Relaxed structures: Zr5C3Si2

In Zr5C3Si2 at 3 GPa, every Zr atom was replaced by Ti, Hf or Ta. Each began in the structure of Zr5C3Si2, and the atoms and the lattice relaxed at 3 GPa within its symmetry.

Zr5C3Si2 (C2/m), at 3 GPa, relaxed in LDA:
{"group": "C2/m", "cell": {"a": 5.649, "b": 3.262, "c": 16.077, "beta": 96.7}, "sites": [["C", "2a", 0, 0, 0], ["C", "4i", 0.1381, 0, 0.4139], ["Si", "4i", 0.0969, 0.5, 0.7911], ["Zr", "2d", 0, 0.5, 0.5], ["Zr", "4i", 0.1928, 0.5, 0.0792], ["Zr", "4i", 0.2202, 0, 0.6617]]}

Ti5C3Si2 (C2/m), at 3 GPa, relaxed in LDA:
{"group": "C2/m", "cell": {"a": 5.19, "b": 2.997, "c": 15.071, "beta": 96.56}, "sites": [["C", "2a", 0, 0, 0], ["C", "4i", 0.1388, 0, 0.416], ["Si", "4i", 0.0965, 0.5, 0.7901], ["Ti", "2d", 0, 0.5, 0.5], ["Ti", "4i", 0.192, 0.5, 0.0767], ["Ti", "4i", 0.2187, 0, 0.6574]]}

Hf5C3Si2 (C2/m), at 3 GPa, relaxed in LDA:
{"group": "C2/m", "cell": {"a": 5.567, "b": 3.215, "c": 15.832, "beta": 96.72}, "sites": [["C", "2a", 0, 0, 0], ["C", "4i", 0.1381, 0, 0.4142], ["Hf", "2d", 0, 0.5, 0.5], ["Hf", "4i", 0.1929, 0.5, 0.0792], ["Hf", "4i", 0.2203, 0, 0.6616], ["Si", "4i", 0.097, 0.5, 0.7911]]}

Ta5C3Si2 (C2/m), at 3 GPa, relaxed in LDA:
{"group": "C2/m", "cell": {"a": 5.393, "b": 3.119, "c": 15.081, "beta": 96.85}, "sites": [["C", "2a", 0, 0, 0], ["C", "4i", 0.1382, 0, 0.4148], ["Si", "4i", 0.0983, 0.5, 0.7936], ["Ta", "2d", 0, 0.5, 0.5], ["Ta", "4i", 0.1935, 0.5, 0.0799], ["Ta", "4i", 0.2222, 0, 0.666]]}
